NbW3Ni4Ge4 (Pm)

This crystal was modelled from NbNiGe (Pnma) by replacing 75% of the Nb by W in an ordered pattern.

Method
The geometry is from r2SCAN (our DFT code, 500 eV cutoff) under symmetry constraints. Single-point runs followed with LDA (GPAW). Values from the hybrid HSE06 (our DFT code) and PBEsol (our DFT code) follow a separate relaxation.

Computing times, on virtual CPUs of a shared AMD EPYC server
Method | k-points | One run
r2SCAN (our DFT code) | 5×9×5 | 2.9 min on 1 CPU
r2SCAN (VASP) | 5×9×5 | not given
PBEsol (our DFT code) | 5×9×5 | 2 min on 1 CPU
LDA (GPAW) | 5×9×5 | not given
r2SCAN-L (VASP) | 5×9×5 | not given
r2SCAN (our DFT code, second run) | 5×9×5 | 1.9 min on 1 CPU
HSE06 (our DFT code) | 5×9×5 | 3.5 min on 8 CPUs
One run is the wall time to compute the 12-atom cell from scratch, at fixed geometry with those k-points, plus any analysis of its bands, orbitals and charges, which differs between methods.

The properties listed below are for a state with no moment on Ni. HSE06 tends to make a metal's bands too wide and its moments too large, so a GGA is often nearer to measurement. The density of states is a broadened average over interpolated bands, and can be 20% or more from the value at the Fermi level itself.

Structure
The crystal is monoclinic (Pm). Its primitive cell in POSCAR format:
NbW3Ni4Ge4
1.0
6.2463 0 -0.0507
0 3.628 0
-0.0585 0 7.1934
Ni Ge W Nb
4 4 3 1
Direct
0.6603 0.25 0.0694
0.3422 0.75 0.9257
0.8326 0.75 0.574
0.1654 0.25 0.4277
0.7896 0.25 0.3769
0.2042 0.75 0.6243
0.71 0.75 0.8743
0.2949 0.25 0.1225
0.5182 0.25 0.6534
0.4787 0.75 0.348
0.0187 0.25 0.8404
0.9853 0.75 0.1634

Properties
Property | Method and value
Formation energy (eV/atom) | r2SCAN gives −0.146, HSE06 gives −0.191, PBEsol gives −0.225
Volume per atom (Å³) | r2SCAN gives 13.58, HSE06 gives 13.52, PBEsol gives 13.42
Density of states within 0.4 eV of E_F (states/eV per atom) | r2SCAN gives 0.43, HSE06 gives 0.30, PBEsol gives 0.48, LDA gives 0.48

It has no band gap in r2SCAN, and the states at the Fermi level are mainly W d and Ni d. It has none in HSE06 either. The machine-learned potential SevenNet-0 has no result, as it relaxes the crystal to another structure.

Stability
Its r2SCAN energy of mixing from NbNiGe and WNiGe in the Pnma structure is −9 meV/atom.